Relaxed structures: Zr2N2S

In strained Zr2N2S, one S atom in 7 was replaced by Cl or As. All runs used one cell of 35 atoms, in which the atoms and the lattice normal to the strained plane relaxed.

Zr2N2S (C2/m), under +2.4% of biaxial strain in the (11-20) plane, relaxed in PBEsol (Quantum ESPRESSO):
{"group": "C2/m", "cell": {"a": 6.375, "b": 3.521, "c": 6.523, "beta": 90.0}, "sites": [["N", "4i", 0.163, 0.5, 0.6334], ["S", "2a", 0, 0, 0], ["Zr", "4i", 0.1661, 0.5, 0.297]]}

Cl substituting for S in Zr2N2S (C2/m), under +2.4% of biaxial strain in the (11-20) plane, 1 in 7, relaxed in PBEsol (Quantum ESPRESSO):
{"group": "P-1", "cell": {"a": 7.472, "b": 9.121, "c": 9.39, "alpha": 103.69, "beta": 111.52, "gamma": 109.05}, "sites": [["Cl", "1a", 0, 0, 0], ["N", "2i", 0.0718, 0.4371, 0.6157], ["N", "2i", 0.0772, 0.7118, 0.8174], ["N", "2i", 0.2132, 0.5788, 0.0411], ["N", "2i", 0.2144, 0.8512, 0.2394], ["N", "2i", 0.349, 0.7177, 0.4654], ["N", "2i", 0.3577, 0.9916, 0.6667], ["N", "2i", 0.4958, 0.1324, 0.101], ["S", "2i", 0.1426, 0.1426, 0.4268], ["S", "2i", 0.2856, 0.2833, 0.8582], ["S", "2i", 0.4256, 0.4255, 0.2847], ["Zr", "2i", 0.0243, 0.3293, 0.0058], ["Zr", "2i", 0.1125, 0.8165, 0.4187], ["Zr", "2i", 0.1658, 0.4648, 0.4321], ["Zr", "2i", 0.2667, 0.9606, 0.8484], ["Zr", "2i", 0.3142, 0.6118, 0.8616], ["Zr", "2i", 0.412, 0.1075, 0.2897], ["Zr", "2i", 0.4536, 0.7525, 0.2901]]}

As substituting for S in Zr2N2S (C2/m), under +2.4% of biaxial strain in the (11-20) plane, 1 in 7, relaxed in PBEsol (Quantum ESPRESSO):
{"group": "P-1", "cell": {"a": 7.472, "b": 9.121, "c": 9.37, "alpha": 103.69, "beta": 111.55, "gamma": 109.05}, "sites": [["As", "1a", 0, 0, 0], ["N", "2i", 0.0687, 0.4344, 0.6131], ["N", "2i", 0.0718, 0.7047, 0.8127], ["N", "2i", 0.2133, 0.5791, 0.0431], ["N", "2i", 0.2177, 0.8501, 0.2445], ["N", "2i", 0.354, 0.7205, 0.4703], ["N", "2i", 0.3587, 0.9937, 0.671], ["N", "2i", 0.4934, 0.8619, 0.899], ["S", "2i", 0.1424, 0.1422, 0.4265], ["S", "2i", 0.2839, 0.2846, 0.8562], ["S", "2i", 0.4292, 0.4285, 0.2857], ["Zr", "2i", 0.0253, 0.3233, 0.0051], ["Zr", "2i", 0.1166, 0.8198, 0.4232], ["Zr", "2i", 0.1696, 0.4667, 0.4343], ["Zr", "2i", 0.2607, 0.962, 0.8525], ["Zr", "2i", 0.3107, 0.608, 0.862], ["Zr", "2i", 0.4046, 0.1054, 0.2802], ["Zr", "2i", 0.455, 0.7517, 0.2915]]}
